Relaxed structures: C8H16N2O8S2

Hydrostatic pressure was applied to C8H16N2O8S2. The atoms and the lattice relaxed at each pressure.

C8H16N2O8S2 (P-1), relaxed in rVV10 (our DFT code):
{"group": "P-1", "cell": {"a": 5.255, "b": 6.501, "c": 10.361, "alpha": 87.92, "beta": 76.25, "gamma": 70.89}, "sites": [["C", "2i", 0.0468, 0.007, 0.7215], ["C", "2i", 0.0663, 0.1948, 0.6309], ["C", "2i", 0.1332, 0.414, 0.0143], ["C", "2i", 0.3278, 0.8824, 0.7514], ["H", "2i", 0.0111, 0.113, 0.3273], ["H", "2i", 0.1186, 0.3153, 0.6813], ["H", "2i", 0.1485, 0.7771, 0.1123], ["H", "2i", 0.1731, 0.0314, 0.0817], ["H", "2i", 0.2305, 0.1301, 0.5411], ["H", "2i", 0.2661, 0.4597, 0.3953], ["H", "2i", 0.3694, 0.8611, 0.1708], ["H", "2i", 0.4938, 0.3283, 0.1279], ["N", "2i", 0.1734, 0.9128, 0.1525], ["O", "2i", 0.2276, 0.2305, 0.9527], ["O", "2i", 0.2339, 0.4752, 0.1008], ["O", "2i", 0.3081, 0.7629, 0.857], ["O", "2i", 0.452, 0.1128, 0.3216], ["S", "2i", 0.265, 0.6648, 0.4158]]}

C8H16N2O8S2 (P-1), at 1.5 GPa, relaxed in HSE06+D3 (VASP):
{"group": "P-1", "cell": {"a": 5.176, "b": 6.362, "c": 10.151, "alpha": 87.79, "beta": 76.55, "gamma": 71.16}, "sites": [["C", "2i", 0.0432, 0.0067, 0.721], ["C", "2i", 0.0634, 0.1965, 0.6291], ["C", "2i", 0.1339, 0.4137, 0.0138], ["C", "2i", 0.3245, 0.882, 0.7514], ["H", "2i", 0.0131, 0.1161, 0.3287], ["H", "2i", 0.1209, 0.3164, 0.68], ["H", "2i", 0.1564, 0.7731, 0.1146], ["H", "2i", 0.173, 0.0311, 0.0803], ["H", "2i", 0.2287, 0.1304, 0.5389], ["H", "2i", 0.2672, 0.4557, 0.3948], ["H", "2i", 0.3718, 0.8676, 0.1726], ["H", "2i", 0.4941, 0.3327, 0.1276], ["N", "2i", 0.1758, 0.9138, 0.1535], ["O", "2i", 0.2281, 0.2309, 0.9503], ["O", "2i", 0.2358, 0.4737, 0.1013], ["O", "2i", 0.3077, 0.7583, 0.8561], ["O", "2i", 0.4557, 0.1091, 0.3213], ["S", "2i", 0.2649, 0.6617, 0.4173]]}

C8H16N2O8S2 (P-1), at 1.5 GPa, relaxed in rVV10 (our DFT code):
{"group": "P-1", "cell": {"a": 5.198, "b": 6.352, "c": 10.082, "alpha": 88.48, "beta": 76.83, "gamma": 72.0}, "sites": [["C", "2i", 0.04, 0.0063, 0.7179], ["C", "2i", 0.0626, 0.1984, 0.6268], ["C", "2i", 0.134, 0.4136, 0.0131], ["C", "2i", 0.3193, 0.8825, 0.75], ["H", "2i", 0.0168, 0.1171, 0.3339], ["H", "2i", 0.1204, 0.3194, 0.6794], ["H", "2i", 0.1624, 0.7717, 0.1147], ["H", "2i", 0.1801, 0.0329, 0.0809], ["H", "2i", 0.2255, 0.1339, 0.5346], ["H", "2i", 0.2689, 0.4497, 0.3933], ["H", "2i", 0.3773, 0.8698, 0.1757], ["H", "2i", 0.4995, 0.6679, 0.8716], ["N", "2i", 0.1821, 0.9147, 0.1548], ["O", "2i", 0.2281, 0.2296, 0.947], ["O", "2i", 0.2374, 0.474, 0.1032], ["O", "2i", 0.2998, 0.757, 0.856], ["O", "2i", 0.4596, 0.1078, 0.3224], ["S", "2i", 0.2701, 0.6573, 0.4195]]}

C8H16N2O8S2 (P-1), at 1.5 GPa, relaxed in r2SCAN+D3(BJ) (our DFT code):
{"group": "P-1", "cell": {"a": 5.171, "b": 6.309, "c": 9.988, "alpha": 88.55, "beta": 77.43, "gamma": 71.92}, "sites": [["C", "2i", 0.0409, 0.0053, 0.7188], ["C", "2i", 0.0636, 0.1973, 0.6277], ["C", "2i", 0.135, 0.4136, 0.0126], ["C", "2i", 0.3193, 0.8817, 0.7526], ["H", "2i", 0.0154, 0.1182, 0.3334], ["H", "2i", 0.1221, 0.3175, 0.681], ["H", "2i", 0.1599, 0.7732, 0.1147], ["H", "2i", 0.1764, 0.0336, 0.0813], ["H", "2i", 0.2259, 0.132, 0.5362], ["H", "2i", 0.2668, 0.4505, 0.3937], ["H", "2i", 0.3732, 0.8714, 0.1771], ["H", "2i", 0.4998, 0.6673, 0.8741], ["N", "2i", 0.1796, 0.9157, 0.155], ["O", "2i", 0.2279, 0.2315, 0.9458], ["O", "2i", 0.2392, 0.4732, 0.1026], ["O", "2i", 0.3, 0.7574, 0.8584], ["O", "2i", 0.4615, 0.1085, 0.3188], ["S", "2i", 0.2675, 0.6583, 0.4191]]}

C8H16N2O8S2 (P-1), at 3 GPa, relaxed in HSE06+D3 (VASP):
{"group": "P-1", "cell": {"a": 5.124, "b": 6.214, "c": 9.942, "alpha": 88.18, "beta": 76.87, "gamma": 72.25}, "sites": [["C", "2i", 0.0354, 0.0044, 0.7191], ["C", "2i", 0.0589, 0.1977, 0.6259], ["C", "2i", 0.1341, 0.4127, 0.0129], ["C", "2i", 0.3159, 0.881, 0.7508], ["H", "2i", 0.0215, 0.1222, 0.3319], ["H", "2i", 0.1208, 0.3193, 0.6779], ["H", "2i", 0.165, 0.7686, 0.1161], ["H", "2i", 0.1801, 0.0319, 0.0781], ["H", "2i", 0.2225, 0.1314, 0.5336], ["H", "2i", 0.27, 0.448, 0.3942], ["H", "2i", 0.3803, 0.8723, 0.1744], ["H", "2i", 0.4988, 0.3351, 0.1278], ["N", "2i", 0.1842, 0.9147, 0.1541], ["O", "2i", 0.2291, 0.2302, 0.9444], ["O", "2i", 0.2364, 0.4707, 0.1044], ["O", "2i", 0.3006, 0.7536, 0.857], ["O", "2i", 0.4637, 0.1064, 0.3227], ["S", "2i", 0.2716, 0.6574, 0.4198]]}

C8H16N2O8S2 (P-1), at 3 GPa, relaxed in r2SCAN+D3(BJ) (our DFT code):
{"group": "P-1", "cell": {"a": 5.12, "b": 6.169, "c": 9.805, "alpha": 88.76, "beta": 77.6, "gamma": 73.07}, "sites": [["C", "2i", 0.0342, 0.003, 0.7169], ["C", "2i", 0.0587, 0.1987, 0.6244], ["C", "2i", 0.135, 0.4128, 0.0117], ["C", "2i", 0.3126, 0.8807, 0.7506], ["H", "2i", 0.0236, 0.124, 0.3361], ["H", "2i", 0.1218, 0.3204, 0.6786], ["H", "2i", 0.1658, 0.7701, 0.1163], ["H", "2i", 0.1822, 0.035, 0.0786], ["H", "2i", 0.2201, 0.1335, 0.5313], ["H", "2i", 0.2692, 0.4449, 0.3937], ["H", "2i", 0.3795, 0.877, 0.1778], ["H", "2i", 0.4967, 0.6661, 0.8729], ["N", "2i", 0.1853, 0.9178, 0.1553], ["O", "2i", 0.2274, 0.2315, 0.9402], ["O", "2i", 0.2396, 0.4696, 0.1056], ["O", "2i", 0.2952, 0.7535, 0.8581], ["O", "2i", 0.4678, 0.1058, 0.322], ["S", "2i", 0.2734, 0.6556, 0.4212]]}

C8H16N2O8S2 (P-1), at 4.5 GPa, relaxed in HSE06+D3 (VASP):
{"group": "P-1", "cell": {"a": 5.088, "b": 6.1, "c": 9.789, "alpha": 88.35, "beta": 76.99, "gamma": 73.17}, "sites": [["C", "2i", 0.0296, 0.0027, 0.7176], ["C", "2i", 0.0536, 0.1989, 0.6229], ["C", "2i", 0.1342, 0.4118, 0.0119], ["C", "2i", 0.31, 0.8807, 0.7491], ["H", "2i", 0.0281, 0.1273, 0.3336], ["H", "2i", 0.1198, 0.3219, 0.6751], ["H", "2i", 0.1709, 0.7653, 0.1178], ["H", "2i", 0.1856, 0.0323, 0.0754], ["H", "2i", 0.2161, 0.1318, 0.5293], ["H", "2i", 0.2728, 0.4431, 0.3938], ["H", "2i", 0.3857, 0.8776, 0.1748], ["H", "2i", 0.4985, 0.6651, 0.8711], ["N", "2i", 0.1894, 0.9164, 0.1542], ["O", "2i", 0.2287, 0.2301, 0.9394], ["O", "2i", 0.2369, 0.4671, 0.1068], ["O", "2i", 0.2965, 0.7508, 0.8565], ["O", "2i", 0.4699, 0.1035, 0.3252], ["S", "2i", 0.2771, 0.6549, 0.4211]]}

C8H16N2O8S2 (P-1), at 4.5 GPa, relaxed in rVV10 (our DFT code):
{"group": "P-1", "cell": {"a": 5.117, "b": 6.123, "c": 9.754, "alpha": 88.92, "beta": 77.17, "gamma": 73.91}, "sites": [["C", "2i", 0.0281, 0.0027, 0.7153], ["C", "2i", 0.0534, 0.2015, 0.6225], ["C", "2i", 0.134, 0.4121, 0.0114], ["C", "2i", 0.3071, 0.8811, 0.7474], ["H", "2i", 0.0309, 0.1262, 0.3382], ["H", "2i", 0.1176, 0.3252, 0.6772], ["H", "2i", 0.1727, 0.7673, 0.116], ["H", "2i", 0.1908, 0.0358, 0.0757], ["H", "2i", 0.2148, 0.1377, 0.5274], ["H", "2i", 0.2735, 0.4396, 0.3925], ["H", "2i", 0.3888, 0.8786, 0.1764], ["H", "2i", 0.4944, 0.6655, 0.8699], ["N", "2i", 0.193, 0.9184, 0.1544], ["O", "2i", 0.2278, 0.2301, 0.9367], ["O", "2i", 0.238, 0.4675, 0.1083], ["O", "2i", 0.2914, 0.7498, 0.8559], ["O", "2i", 0.4716, 0.1025, 0.327], ["S", "2i", 0.2808, 0.6523, 0.4221]]}

C8H16N2O8S2 (P-1), at 4.5 GPa, relaxed in r2SCAN+D3(BJ) (our DFT code):
{"group": "P-1", "cell": {"a": 5.085, "b": 6.052, "c": 9.675, "alpha": 88.86, "beta": 77.61, "gamma": 73.97}, "sites": [["C", "2i", 0.0279, 0.0004, 0.7161], ["C", "2i", 0.0539, 0.1991, 0.6222], ["C", "2i", 0.1347, 0.412, 0.0109], ["C", "2i", 0.3064, 0.8801, 0.7496], ["H", "2i", 0.031, 0.1301, 0.3367], ["H", "2i", 0.121, 0.3224, 0.6764], ["H", "2i", 0.1717, 0.7668, 0.1177], ["H", "2i", 0.1881, 0.0355, 0.0756], ["H", "2i", 0.214, 0.1335, 0.5275], ["H", "2i", 0.2714, 0.4399, 0.3929], ["H", "2i", 0.3858, 0.8812, 0.1778], ["H", "2i", 0.4947, 0.6658, 0.8725], ["N", "2i", 0.1913, 0.9192, 0.1549], ["O", "2i", 0.2281, 0.2319, 0.9351], ["O", "2i", 0.2385, 0.4656, 0.1083], ["O", "2i", 0.2916, 0.7505, 0.8587], ["O", "2i", 0.4745, 0.1032, 0.3246], ["S", "2i", 0.2788, 0.6532, 0.4222]]}

C8H16N2O8S2 (P-1), at 6 GPa, relaxed in HSE06+D3 (VASP):
{"group": "P-1", "cell": {"a": 5.059, "b": 5.993, "c": 9.664, "alpha": 88.43, "beta": 77.06, "gamma": 73.97}, "sites": [["C", "2i", 0.0244, 0.0008, 0.7167], ["C", "2i", 0.0497, 0.2, 0.6207], ["C", "2i", 0.1339, 0.4112, 0.011], ["C", "2i", 0.3048, 0.8808, 0.7482], ["H", "2i", 0.0346, 0.1323, 0.3343], ["H", "2i", 0.1195, 0.3244, 0.673], ["H", "2i", 0.1752, 0.7621, 0.1193], ["H", "2i", 0.1901, 0.0324, 0.0732], ["H", "2i", 0.2111, 0.1329, 0.5258], ["H", "2i", 0.274, 0.4379, 0.3942], ["H", "2i", 0.3907, 0.8803, 0.175], ["H", "2i", 0.4969, 0.6647, 0.8707], ["N", "2i", 0.194, 0.9172, 0.1542], ["O", "2i", 0.2283, 0.2303, 0.9349], ["O", "2i", 0.2365, 0.4633, 0.1088], ["O", "2i", 0.2938, 0.7482, 0.8568], ["O", "2i", 0.4758, 0.1, 0.3275], ["S", "2i", 0.2814, 0.6521, 0.4223]]}
